Relaxed structures: In3GaAl2As6

One point defect at a time was put into In3GaAl2As6: Al vacancy (site 2 of 2); Ga-on-As antisite (site 2 of 6); H interstitial. The perfect cell has 36 atoms. Its lattice was held, and the atoms relaxed.

In3GaAl2As6 (P3m1), relaxed in r2SCAN (VASP):
{"group": "P3m1", "cell": {"a": 4.15, "c": 20.578}, "sites": [["Al", "1b", "1/3", "2/3", 0.3305], ["Al", "1c", "2/3", "1/3", 0.8391], ["As", "1b", "1/3", "2/3", 0.2112], ["As", "1b", "1/3", "2/3", 0.5438], ["As", "1b", "1/3", "2/3", 0.8759], ["As", "1c", "2/3", "1/3", 0.0343], ["As", "1c", "2/3", "1/3", 0.3671], ["As", "1c", "2/3", "1/3", 0.7197], ["Ga", "1b", "1/3", "2/3", 0.9961], ["In", "1b", "1/3", "2/3", 0.6716], ["In", "1c", "2/3", "1/3", 0.1629], ["In", "1c", "2/3", "1/3", 0.4958]]}

A neutral Al vacancy (site 2 of 2) in In3GaAl2As6 (P3m1), 36-atom cell, relaxed in r2SCAN (VASP):
{"group": "P31m", "cell": {"a": 7.188, "c": 20.578}, "sites": [["Al", "2b", "1/3", "2/3", 0.6798], ["Al", "3c", 0, 0.6646, 0.1628], ["As", "1a", 0, 0, 0.1294], ["As", "1a", 0, 0, 0.4573], ["As", "1a", 0, 0, 0.6851], ["As", "2b", "1/3", "2/3", 0.1251], ["As", "2b", "1/3", "2/3", 0.4603], ["As", "2b", "1/3", "2/3", 0.7983], ["As", "3c", 0, 0.6644, 0.283], ["As", "3c", 0, 0.6704, 0.6364], ["As", "3c", 0, 0.6721, 0.9673], ["Ga", "1a", 0, 0, 0.0096], ["Ga", "2b", "1/3", "2/3", 0.0032], ["In", "1a", 0, 0, 0.3285], ["In", "2b", "1/3", "2/3", 0.3316], ["In", "3c", 0, 0.6698, 0.5067], ["In", "3c", 0, 0.7259, 0.8372]]}

A neutral Al vacancy (site 2 of 2) in In3GaAl2As6 (P3m1), 36-atom cell, relaxed in PBEsol (Quantum ESPRESSO):
{"group": "P31m", "cell": {"a": 7.177, "c": 20.527}, "sites": [["Al", "2b", "1/3", "2/3", 0.6802], ["Al", "3c", 0, 0.6638, 0.1623], ["As", "1a", 0, 0, 0.1294], ["As", "1a", 0, 0, 0.457], ["As", "1a", 0, 0, 0.6888], ["As", "2b", "1/3", "2/3", 0.1237], ["As", "2b", "1/3", "2/3", 0.4614], ["As", "2b", "1/3", "2/3", 0.7992], ["As", "3c", 0, 0.6634, 0.2831], ["As", "3c", 0, 0.6712, 0.6375], ["As", "3c", 0, 0.6734, 0.966], ["Ga", "1a", 0, 0, 0.0093], ["Ga", "2b", "1/3", "2/3", 0.0013], ["In", "1a", 0, 0, 0.328], ["In", "2b", "1/3", "2/3", 0.3326], ["In", "3c", 0, 0.671, 0.5078], ["In", "3c", 0, 0.7279, 0.8358]]}

A neutral Ga-on-As antisite (site 2 of 6) in In3GaAl2As6 (P3m1), 36-atom cell, spin-polarized, relaxed in r2SCAN (VASP):
{"group": "P31m", "cell": {"a": 7.188, "c": 20.578}, "sites": [["Al", "1a", 0, 0, 0.1531], ["Al", "2b", "1/3", "2/3", 0.1602], ["Al", "3c", 0, 0.3323, 0.6706], ["As", "1a", 0, 0, 0.6338], ["As", "1a", 0, 0, 0.9663], ["As", "2b", "1/3", "2/3", 0.2814], ["As", "2b", "1/3", "2/3", 0.6352], ["As", "2b", "1/3", "2/3", 0.9634], ["As", "3c", 0, 0.3316, 0.7891], ["As", "3c", 0, 0.3356, 0.4588], ["As", "3c", 0, 0.3375, 0.1213], ["Ga", "1a", 0, 0, 0.2705], ["Ga", "3c", 0, 0.3371, 0.0017], ["In", "1a", 0, 0, 0.5058], ["In", "1a", 0, 0, 0.8384], ["In", "2b", "1/3", "2/3", 0.5074], ["In", "2b", "1/3", "2/3", 0.8358], ["In", "3c", 0, 0.3211, 0.3321]]}

A neutral Ga-on-As antisite (site 2 of 6) in In3GaAl2As6 (P3m1), 36-atom cell, spin-polarized, relaxed in PBEsol (Quantum ESPRESSO):
{"group": "P31m", "cell": {"a": 7.177, "c": 20.527}, "sites": [["Al", "1a", 0, 0, 0.1516], ["Al", "2b", "1/3", "2/3", 0.1609], ["Al", "3c", 0, 0.3321, 0.6704], ["As", "1a", 0, 0, 0.6336], ["As", "1a", 0, 0, 0.9671], ["As", "2b", "1/3", "2/3", 0.2823], ["As", "2b", "1/3", "2/3", 0.6351], ["As", "2b", "1/3", "2/3", 0.9634], ["As", "3c", 0, 0.3311, 0.7894], ["As", "3c", 0, 0.3355, 0.4587], ["As", "3c", 0, 0.3382, 0.1214], ["Ga", "1a", 0, 0, 0.2692], ["Ga", "3c", 0, 0.3378, 0.0016], ["In", "1a", 0, 0, 0.5057], ["In", "1a", 0, 0, 0.8391], ["In", "2b", "1/3", "2/3", 0.5073], ["In", "2b", "1/3", "2/3", 0.8358], ["In", "3c", 0, 0.3182, 0.332]]}

A neutral H interstitial in In3GaAl2As6 (P3m1), 36-atom cell, relaxed in r2SCAN (VASP):
37
Lattice="6.2247 -3.5939 0 0 -7.1877 0 0 0 -20.578" pbc="T T T"
Ga 2.085 -8.383 -20.561
Ga 0.008 -4.786 -20.561
Ga 4.162 -4.786 -20.547
As 2.087 -8.379 -18.088
As 0.013 -4.787 -18.088
As 4.162 -4.786 -18.077
Al 4.162 -9.575 -17.341
Al 2.085 -5.985 -17.326
Al 0.014 -2.392 -17.341
As 4.155 -9.573 -14.89
As 2.082 -5.987 -14.865
As 0.012 -2.399 -14.89
In 6.222 -8.382 -13.867
In 4.172 -4.78 -13.889
In 2.078 -1.204 -13.867
As 6.206 -8.362 -11.259
As 4.204 -4.762 -11.283
As 2.087 -1.228 -11.259
In 2.102 -5.975 -10.349
In 4.163 -9.581 -10.158
In 0.01 -2.387 -10.158
As 2.177 -5.932 -7.751
As 6.149 -6.193 -7.563
As 3.938 -2.362 -7.563
Al 4.212 -4.757 -6.947
Al 6.207 -8.954 -6.772
Al 1.575 -0.932 -6.772
H 0.174 -7.089 -6.186
As 4.138 -4.8 -4.453
As 2.114 -8.377 -4.382
As 0.028 -4.764 -4.382
In 2.081 -5.988 -3.372
In 0.001 -2.351 -3.412
In 4.191 -2.42 -3.412
As 4.159 -9.584 -0.764
As 0.005 -2.39 -0.764
As 2.091 -5.982 -0.74

A neutral H interstitial in In3GaAl2As6 (P3m1), 36-atom cell, relaxed in PBEsol (Quantum ESPRESSO):
37
Lattice="6.2155 -3.5885 0 0 -7.177 0 0 0 -20.527" pbc="T T T"
Ga 2.078 -8.369 -20.517
Ga 0.008 -4.783 -20.517
Ga 4.157 -4.778 -20.504
As 2.081 -8.367 -18.045
As 0.011 -4.782 -18.045
As 4.154 -4.78 -18.034
Al 4.153 -9.562 -17.298
Al 2.081 -5.977 -17.284
Al 0.012 -2.39 -17.298
As 4.145 -9.56 -14.841
As 2.079 -5.978 -14.819
As 0.01 -2.398 -14.841
In 6.213 -8.374 -13.823
In 4.164 -4.774 -13.84
In 2.071 -1.2 -13.823
As 6.196 -8.358 -11.221
As 4.188 -4.761 -11.238
As 2.077 -1.222 -11.221
In 2.093 -5.97 -10.289
In 4.149 -9.567 -10.135
In 0.006 -2.391 -10.135
As 2.204 -5.906 -7.694
As 6.156 -6.224 -7.543
As 3.905 -2.324 -7.543
Al 4.282 -4.706 -6.923
Al 6.192 -8.904 -6.789
Al 1.601 -0.953 -6.789
H 0.111 -7.114 -6.211
As 2.109 -8.366 -4.384
As 0.026 -4.758 -4.384
As 4.138 -4.789 -4.437
In 4.186 -9.588 -3.404
In 2.076 -5.98 -3.377
In 0.006 -2.348 -3.404
As 4.15 -9.568 -0.765
As 0.005 -2.39 -0.765
As 2.088 -5.973 -0.748
